Trigonal Cu3VSe3Te from first principles

Cu3VSe3Te was modelled from Cu3NbSe3Te (R3m) by replacing Nb by V.

The geometry is from r2SCAN (our DFT code, 500 eV cutoff) under symmetry constraints. Single-point runs followed with the hybrid HSE06 (VASP).

Computing times, on virtual CPUs of a shared AMD EPYC server
Method | k-points | One run
r2SCAN (our DFT code) | 4×4×4 | 26 s on 1 CPU
r2SCAN+SOC (our DFT code) | 4×4×4 | 91 s on 1 CPU
OFR2 (VASP) | 4×4×4 | not given
HSE06 (VASP) | 3×3×3 | not given
PBEsol+DMFT (w2dynamics) | 6×6×6 | not given
One run is the wall time to compute the 8-atom cell from scratch, at fixed geometry with those k-points, plus any analysis of its bands, orbitals and charges, which differs between methods. DMFT's k-points and times are for primitive cells, which can have fewer atoms, and one run covers its bands and all the iterations of its loop.

Spin-orbit coupling is left out of the properties listed below, though the crystal holds Te. For the thermal conductivity, force constants were fitted to randomly displaced supercells, with k-meshes of their own, for the phonons' Boltzmann equation with three-phonon, four-phonon and isotope scattering. The crystal is perfect, ordered and at its 0 K volume, and conduction and scattering by electrons are left out. With r2SCAN or PBEsol, half of about 90 measured crystals came within a fifth and nine in ten within a factor of 2, not counting the softest and most anharmonic, for which no value is given. A random alloy can conduct several times less than an ordered one, and tens of times less if its masses differ widely. A learned potential lacks long-range dipole forces, and is typically 10 to 25% from DFT.

Method | Band gap (eV) | Formation energy (eV/atom) | Volume per atom (Å³) | Mean lattice thermal conductivity at 300 K (W/(m K))
r2SCAN | 0.85 | −0.508 | 22.70 | 6.12
HSE06 | 1.53 | n/a | n/a | n/a

In r2SCAN the gap is indirect; the valence edge is mainly Se p, Cu d and Te p; the conduction edge is mainly V d. Local-orbital vdW-DF-C09 in the program SIESTA disagrees on the formation energy, giving −0.259 eV/atom. The machine-learned potential PET-OMAD-S+D3(BJ) disagrees on the formation energy, giving −0.286 eV/atom. Dynamical mean-field theory (PBEsol+DMFT in w2dynamics; U = 4.9 eV and J = 0.64 eV on V d; a static U of 3 eV on Se p and 2 eV on Te p) describes the paramagnet at 600 K. Such results depend on U and J, and a gap is typically 0.6 eV off. The paramagnet is an insulator, whose states are 12% V d just below the gap and 61% just above. It has a gap of about 0.6 eV and no large unscreened d moment.

At 0 K, r2SCAN finds no imaginary vibration at the zone centre.

The crystal is trigonal (R3m). Its primitive cell in POSCAR format:
Cu3VSe3Te
1.0
4.048 2.3371 3.1999
-4.048 2.3371 3.1999
0 -4.6742 3.1999
Cu Se V Te
3 3 1 1
Direct
0.1653 0.671 0.1653
0.1653 0.1653 0.671
0.671 0.1653 0.1653
0.9279 0.4003 0.9279
0.9279 0.9279 0.4003
0.4003 0.9279 0.9279
0.1672 0.1672 0.1672
0.4343 0.4343 0.4343